Relaxed structures: SrAg2Si2

In SrAg2Si2, every Ag atom was replaced by Cu, Pd or Au. Each began in the structure of SrAg2Si2, and the atoms and the lattice relaxed within its symmetry.

SrAg2Si2 (I4/mmm), relaxed in PBEsol (VASP):
{"group": "I4/mmm", "cell": {"a": 4.34, "c": 10.38}, "sites": [["Ag", "4d", 0, 0.5, 0.25], ["Si", "4e", 0, 0, 0.3874], ["Sr", "2a", 0, 0, 0]]}

SrAg2Si2 (I4/mmm), relaxed in LAK (VASP):
{"group": "I4/mmm", "cell": {"a": 4.444, "c": 10.748}, "sites": [["Ag", "4d", 0, 0.5, 0.25], ["Si", "4e", 0, 0, 0.3933], ["Sr", "2a", 0, 0, 0]]}

SrCu2Si2 (I4/mmm), relaxed in PBEsol (VASP):
{"group": "I4/mmm", "cell": {"a": 4.144, "c": 9.831}, "sites": [["Cu", "4d", 0, 0.5, 0.25], ["Si", "4e", 0, 0, 0.3755], ["Sr", "2a", 0, 0, 0]]}

SrCu2Si2 (I4/mmm), relaxed in LDA (Quantum ESPRESSO):
{"group": "I4/mmm", "cell": {"a": 4.092, "c": 9.716}, "sites": [["Cu", "4d", 0, 0.5, 0.25], ["Si", "4e", 0, 0, 0.3749], ["Sr", "2a", 0, 0, 0]]}

SrAu2Si2 (I4/mmm), relaxed in PBEsol (VASP):
{"group": "I4/mmm", "cell": {"a": 4.388, "c": 10.068}, "sites": [["Au", "4d", 0, 0.5, 0.25], ["Si", "4e", 0, 0, 0.382], ["Sr", "2a", 0, 0, 0]]}

SrAu2Si2 (I4/mmm), relaxed in LDA (Quantum ESPRESSO):
{"group": "I4/mmm", "cell": {"a": 4.35, "c": 9.974}, "sites": [["Au", "4d", 0, 0.5, 0.25], ["Si", "4e", 0, 0, 0.3821], ["Sr", "2a", 0, 0, 0]]}

SrAu2Si2 (I4/mmm), relaxed in LAK (VASP):
{"group": "I4/mmm", "cell": {"a": 4.489, "c": 10.157}, "sites": [["Au", "4d", 0, 0.5, 0.25], ["Si", "4e", 0, 0, 0.3842], ["Sr", "2a", 0, 0, 0]]}

SrPd2Si2 (I4/mmm), held on the lattice of SrAg2Si2, relaxed in PBEsol (VASP):
{"group": "I4/mmm", "cell": {"a": 4.34, "c": 10.38}, "sites": [["Pd", "4d", 0, 0.5, 0.25], ["Si", "4e", 0, 0, 0.3672], ["Sr", "2a", 0, 0, 0]]}

SrPd2Si2 (I4/mmm), held on the lattice of SrAg2Si2, relaxed in LDA (Quantum ESPRESSO):
{"group": "I4/mmm", "cell": {"a": 4.293, "c": 10.265}, "sites": [["Pd", "4d", 0, 0.5, 0.25], ["Si", "4e", 0, 0, 0.3683], ["Sr", "2a", 0, 0, 0]]}
